Relaxed structures: Ca4YIn5

Films of Ca4YIn5 with (110) faces were cut to different thicknesses. Each has the bulk's composition, and bare surfaces. The in-plane lattice was held at the bulk's, and all atoms relaxed.

Ca4YIn5 (P4/mmm), relaxed in PBEsol:
{"group": "P4/mmm", "cell": {"a": 3.792, "c": 18.691}, "sites": [["Ca", "2g", 0, 0, 0.199], ["Ca", "2g", 0, 0, 0.3991], ["In", "1d", 0.5, 0.5, 0.5], ["In", "2h", 0.5, 0.5, 0.0963], ["In", "2h", 0.5, 0.5, 0.2989], ["Y", "1a", 0, 0, 0]]}

The (110) surface of Ca4YIn5 (P4/mmm), 5.4 Å film, relaxed in r2SCAN:
20
Lattice="18.7686 0 0 0 5.449 0 0 0 15.6816" pbc="T T F"
Ca 3.63 2.725 6.246
Ca 15.138 2.725 6.246
Y 0 2.725 6.311
Ca 7.461 2.725 6.273
Ca 11.307 2.725 6.273
In 1.705 0 6.555
In 17.064 0 6.555
In 5.558 0 6.707
In 9.384 0 6.714
In 13.211 0 6.707
In 5.558 2.725 8.974
In 9.384 2.725 8.968
In 13.211 2.725 8.974
In 1.705 2.725 9.126
In 17.064 2.725 9.126
Y 0 0 9.371
Ca 3.63 0 9.435
Ca 7.461 0 9.408
Ca 11.307 0 9.408
Ca 15.138 0 9.435

The (110) surface of Ca4YIn5 (P4/mmm), 5.4 Å film, relaxed in PBEsol:
20
Lattice="18.6799 0 0 0 5.3642 0 0 0 15.6816" pbc="T T F"
Ca 3.62 2.682 6.23
Ca 15.06 2.682 6.23
Y 0 2.682 6.285
Ca 7.427 2.682 6.257
Ca 11.253 2.682 6.257
In 1.7 0 6.654
In 16.98 0 6.654
In 5.528 0 6.757
In 9.34 0 6.752
In 13.151 0 6.757
In 5.528 2.682 8.925
In 9.34 2.682 8.93
In 13.151 2.682 8.925
In 1.7 2.682 9.028
In 16.98 2.682 9.028
Y 0 0 9.397
Ca 7.427 0 9.425
Ca 11.253 0 9.425
Ca 3.62 0 9.452
Ca 15.06 0 9.452

The (110) surface of Ca4YIn5 (P4/mmm), 8.0 Å film, relaxed in r2SCAN (doubtful: the cells may differ in a second way, such as a distortion that only some of them made, so their differences needn't come from the stated change):
30
Lattice="18.7686 0 0 0 5.449 0 0 0 18.3632" pbc="T T F"
Ca 3.74 2.725 6.328
Ca 15.029 2.725 6.328
In 1.714 0 6.422
In 17.054 0 6.422
Ca 7.507 2.725 6.404
Ca 11.261 2.725 6.404
In 5.678 0 6.455
In 9.384 0 6.495
In 13.091 0 6.455
Y 0 2.725 6.69
Y 0 0 9.182
Ca 3.77 0 9.182
Ca 7.501 0 9.182
Ca 11.268 0 9.182
Ca 14.999 0 9.182
In 2.008 2.725 9.182
In 5.611 2.725 9.182
In 9.384 2.725 9.182
In 13.158 2.725 9.182
In 16.761 2.725 9.182
Y 0 2.725 11.673
In 1.714 0 11.941
In 5.678 0 11.909
In 9.384 0 11.869
In 13.091 0 11.909
In 17.054 0 11.941
Ca 3.74 2.725 12.035
Ca 7.507 2.725 11.959
Ca 11.261 2.725 11.959
Ca 15.029 2.725 12.035

The (110) surface of Ca4YIn5 (P4/mmm), 8.0 Å film, relaxed in PBEsol (doubtful: the cells may differ in a second way, such as a distortion that only some of them made, so their differences needn't come from the stated change):
30
Lattice="18.6799 0 0 0 5.3642 0 0 0 18.3632" pbc="T T F"
Ca 3.709 2.682 6.369
Ca 7.467 2.682 6.434
Ca 11.213 2.682 6.434
Ca 14.971 2.682 6.369
In 1.728 0 6.483
In 5.623 0 6.536
In 9.34 0 6.537
In 13.057 0 6.536
In 16.952 0 6.483
Y 0 2.682 6.731
Y 0 0 9.182
Ca 3.734 0 9.182
Ca 7.462 0 9.182
Ca 11.217 0 9.182
Ca 14.946 0 9.182
In 1.992 2.682 9.182
In 5.566 2.682 9.182
In 9.34 2.682 9.182
In 13.114 2.682 9.182
In 16.688 2.682 9.182
Y 0 2.682 11.632
In 5.623 0 11.827
In 9.34 0 11.827
In 13.057 0 11.827
In 1.728 0 11.88
In 16.952 0 11.88
Ca 7.467 2.682 11.929
Ca 11.213 2.682 11.929
Ca 3.709 2.682 11.994
Ca 14.971 2.682 11.994

The (110) surface of Ca4YIn5 (P4/mmm), 10.7 Å film, relaxed in r2SCAN:
40
Lattice="18.7686 0 0 0 5.449 0 0 0 21.0448" pbc="T T F"
Ca 3.653 2.725 6.181
Ca 7.49 2.725 6.183
Ca 11.278 2.725 6.183
Ca 15.115 2.725 6.181
In 1.654 0 6.462
In 5.657 0 6.506
In 13.111 0 6.506
In 17.114 0 6.462
In 9.384 0 6.591
Y 0 2.725 6.554
In 5.601 2.725 8.877
In 9.384 2.725 8.88
In 13.167 2.725 8.877
In 1.913 2.725 9.106
In 16.856 2.725 9.106
Ca 3.769 0 9.222
Ca 15 0 9.222
Y 0 0 9.333
Ca 7.502 0 9.325
Ca 11.267 0 9.325
Y 0 2.725 11.712
Ca 7.502 2.725 11.72
Ca 11.267 2.725 11.72
Ca 3.769 2.725 11.823
Ca 15 2.725 11.823
In 1.913 0 11.938
In 16.856 0 11.938
In 5.601 0 12.168
In 9.384 0 12.165
In 13.167 0 12.168
Y 0 0 14.491
In 5.657 2.725 14.539
In 9.384 2.725 14.453
In 13.111 2.725 14.539
In 1.654 2.725 14.583
In 17.114 2.725 14.583
Ca 3.653 0 14.864
Ca 7.49 0 14.862
Ca 11.278 0 14.862
Ca 15.115 0 14.864

The (110) surface of Ca4YIn5 (P4/mmm), 10.7 Å film, relaxed in PBEsol:
40
Lattice="18.6799 0 0 0 5.3642 0 0 0 21.0448" pbc="T T F"
Ca 3.638 2.682 6.231
Ca 7.456 2.682 6.219
Ca 11.223 2.682 6.219
Ca 15.042 2.682 6.231
In 1.675 0 6.579
In 5.601 0 6.604
In 13.079 0 6.604
In 17.005 0 6.579
Y 0 2.682 6.552
In 9.34 0 6.652
In 5.577 2.682 8.873
In 9.34 2.682 8.887
In 13.103 2.682 8.873
In 1.885 2.682 9.081
In 16.795 2.682 9.081
Ca 3.741 0 9.279
Ca 7.466 0 9.346
Ca 11.214 0 9.346
Ca 14.939 0 9.279
Y 0 0 9.378
Y 0 2.682 11.667
Ca 7.466 2.682 11.698
Ca 11.214 2.682 11.698
Ca 3.741 2.682 11.765
Ca 14.939 2.682 11.765
In 1.885 0 11.964
In 16.795 0 11.964
In 5.577 0 12.172
In 9.34 0 12.157
In 13.103 0 12.172
In 5.601 2.682 14.44
In 9.34 2.682 14.392
In 13.079 2.682 14.44
Y 0 0 14.492
In 1.675 2.682 14.466
In 17.005 2.682 14.466
Ca 3.638 0 14.813
Ca 7.456 0 14.826
Ca 11.223 0 14.826
Ca 15.042 0 14.813
